Relaxed structures: Ti5Te4

Hydrostatic pressure was applied to Ti5Te4. The atoms and the lattice relaxed at each pressure.

Ti5Te4 (I4/m), at 2 GPa, relaxed in PBE (GPAW):
{"group": "I4/m", "cell": {"a": 10.125, "c": 3.684}, "sites": [["Te", "8h", 0.0561, 0.7181, 0], ["Ti", "2a", 0, 0, 0], ["Ti", "8h", 0.1253, 0.187, 0.5]]}

Ti5Te4 (I4/m), at 4 GPa, relaxed in PBE (GPAW):
{"group": "I4/m", "cell": {"a": 10.05, "c": 3.65}, "sites": [["Te", "8h", 0.0548, 0.7163, 0], ["Ti", "2a", 0, 0, 0], ["Ti", "8h", 0.1266, 0.1872, 0.5]]}

Ti5Te4 (I4/m), at 8 GPa, relaxed in PBE (GPAW):
{"group": "I4/m", "cell": {"a": 9.923, "c": 3.593}, "sites": [["Te", "8h", 0.0529, 0.7134, 0], ["Ti", "2a", 0, 0, 0], ["Ti", "8h", 0.1285, 0.1873, 0.5]]}
